Relaxed structures: Pd14ZnAl

In Pd14ZnAl, one Pd atom in 28 (site 1 of 5) was replaced by Ni or Pt. All runs used one cell of 32 atoms, in which the atoms and the lattice relaxed.

Pd14ZnAl (P4/mmm), relaxed in r2SCAN (VASP):
{"group": "P4/mmm", "cell": {"a": 5.525, "c": 7.735}, "sites": [["Al", "1d", 0.5, 0.5, 0.5], ["Pd", "1a", 0, 0, 0], ["Pd", "1c", 0.5, 0.5, 0], ["Pd", "2e", 0, 0.5, 0.5], ["Pd", "2f", 0, 0.5, 0], ["Pd", "8r", 0.2511, 0.2511, 0.2573], ["Zn", "1b", 0, 0, 0.5]]}

Pd14ZnAl (P4/mmm), relaxed in PBEsol (VASP):
{"group": "P4/mmm", "cell": {"a": 5.474, "c": 7.669}, "sites": [["Al", "1d", 0.5, 0.5, 0.5], ["Pd", "1a", 0, 0, 0], ["Pd", "1c", 0.5, 0.5, 0], ["Pd", "2e", 0, 0.5, 0.5], ["Pd", "2f", 0, 0.5, 0], ["Pd", "8r", 0.2508, 0.2508, 0.2559], ["Zn", "1b", 0, 0, 0.5]]}

Ni substituting for Pd (site 1 of 5) in Pd14ZnAl (P4/mmm), 1 in 28, relaxed in r2SCAN (VASP):
{"group": "I4/mmm", "cell": {"a": 7.781, "c": 15.462}, "sites": [["Al", "4d", 0, 0.5, 0.25], ["Ni", "2a", 0, 0, 0], ["Pd", "2b", 0, 0, 0.5], ["Pd", "4c", 0, 0.5, 0], ["Pd", "8f", 0.25, 0.25, 0.25], ["Pd", "8h", 0.246, 0.246, 0], ["Pd", "16n", 0, 0.2477, 0.1271], ["Pd", "16n", 0, 0.2523, 0.3719], ["Zn", "4e", 0, 0, 0.2509]]}

Ni substituting for Pd (site 1 of 5) in Pd14ZnAl (P4/mmm), 1 in 28, relaxed in PBEsol (VASP):
{"group": "I4/mmm", "cell": {"a": 7.717, "c": 15.317}, "sites": [["Al", "4d", 0, 0.5, 0.25], ["Ni", "2a", 0, 0, 0], ["Pd", "2b", 0, 0, 0.5], ["Pd", "4c", 0, 0.5, 0], ["Pd", "8f", 0.25, 0.25, 0.25], ["Pd", "8h", 0.2468, 0.2468, 0], ["Pd", "16n", 0, 0.2476, 0.1264], ["Pd", "16n", 0, 0.252, 0.3725], ["Zn", "4e", 0, 0, 0.2508]]}

Pt substituting for Pd (site 1 of 5) in Pd14ZnAl (P4/mmm), 1 in 28, relaxed in r2SCAN (VASP):
{"group": "I4/mmm", "cell": {"a": 7.807, "c": 15.502}, "sites": [["Al", "4d", 0, 0.5, 0.25], ["Pd", "2b", 0, 0, 0.5], ["Pd", "4c", 0, 0.5, 0], ["Pd", "8f", 0.25, 0.25, 0.25], ["Pd", "8h", 0.2491, 0.2491, 0], ["Pd", "16n", 0, 0.2507, 0.1288], ["Pd", "16n", 0, 0.2511, 0.3714], ["Pt", "2a", 0, 0, 0], ["Zn", "4e", 0, 0, 0.2506]]}

Pt substituting for Pd (site 1 of 5) in Pd14ZnAl (P4/mmm), 1 in 28, relaxed in PBEsol (VASP):
{"group": "I4/mmm", "cell": {"a": 7.737, "c": 15.373}, "sites": [["Al", "4d", 0, 0.5, 0.25], ["Pd", "2b", 0, 0, 0.5], ["Pd", "4c", 0, 0.5, 0], ["Pd", "8f", 0.25, 0.25, 0.25], ["Pd", "8h", 0.2494, 0.2494, 0], ["Pd", "16n", 0, 0.2505, 0.128], ["Pd", "16n", 0, 0.2508, 0.3721], ["Pt", "2a", 0, 0, 0], ["Zn", "4e", 0, 0, 0.2505]]}
